Relaxed structures: KCl2

The crystal structure of KCl2 was changed from C2/m to fluorite or octahedral (1T). The composition was held, and the atoms and the lattice relaxed within each structure's symmetry.

KCl2 (C2/m), relaxed in r2SCAN+D3(BJ) (VASP):
{"group": "C2/m", "cell": {"a": 19.722, "b": 4.31, "c": 4.404, "beta": 95.45}, "sites": [["Cl", "4i", 0.0475, 0.5, 0.9112], ["Cl", "4i", 0.1788, 0.5, 0.7101], ["K", "4i", 0.162, 0, 0.2076]]}

KCl2 (C2/m), relaxed in rev-vdW-DF2 (VASP):
{"group": "C2/m", "cell": {"a": 19.7, "b": 4.313, "c": 4.42, "beta": 94.8}, "sites": [["Cl", "4i", 0.0489, 0.5, 0.908], ["Cl", "4i", 0.1797, 0.5, 0.7116], ["K", "4i", 0.1601, 0, 0.2107]]}

KCl2 (C2/m), relaxed in vdW-DF-cx (SIESTA):
{"group": "C2/m", "cell": {"a": 19.869, "b": 4.351, "c": 4.418, "beta": 91.56}, "sites": [["Cl", "4i", 0.0512, 0.5, 0.911], ["Cl", "4i", 0.1825, 0.5, 0.7255], ["K", "4i", 0.1567, 0, 0.2304]]}

KCl2 (Fm-3m), unstable to distortion according to a learned potential, relaxed in r2SCAN+D3(BJ) (VASP):
{"group": "Fm-3m", "cell": {"a": 7.175}, "sites": [["Cl", "8c", 0.25, 0.25, 0.25], ["K", "4a", 0, 0, 0]]}

KCl2 (Fm-3m), unstable to distortion according to a learned potential, relaxed in rev-vdW-DF2 (VASP):
{"group": "Fm-3m", "cell": {"a": 7.205}, "sites": [["Cl", "8c", 0.25, 0.25, 0.25], ["K", "4a", 0, 0, 0]]}

KCl2 (Fm-3m), unstable to distortion according to a learned potential, relaxed in vdW-DF-cx (SIESTA):
{"group": "Fm-3m", "cell": {"a": 7.255}, "sites": [["Cl", "8c", 0.25, 0.25, 0.25], ["K", "4a", 0, 0, 0]]}
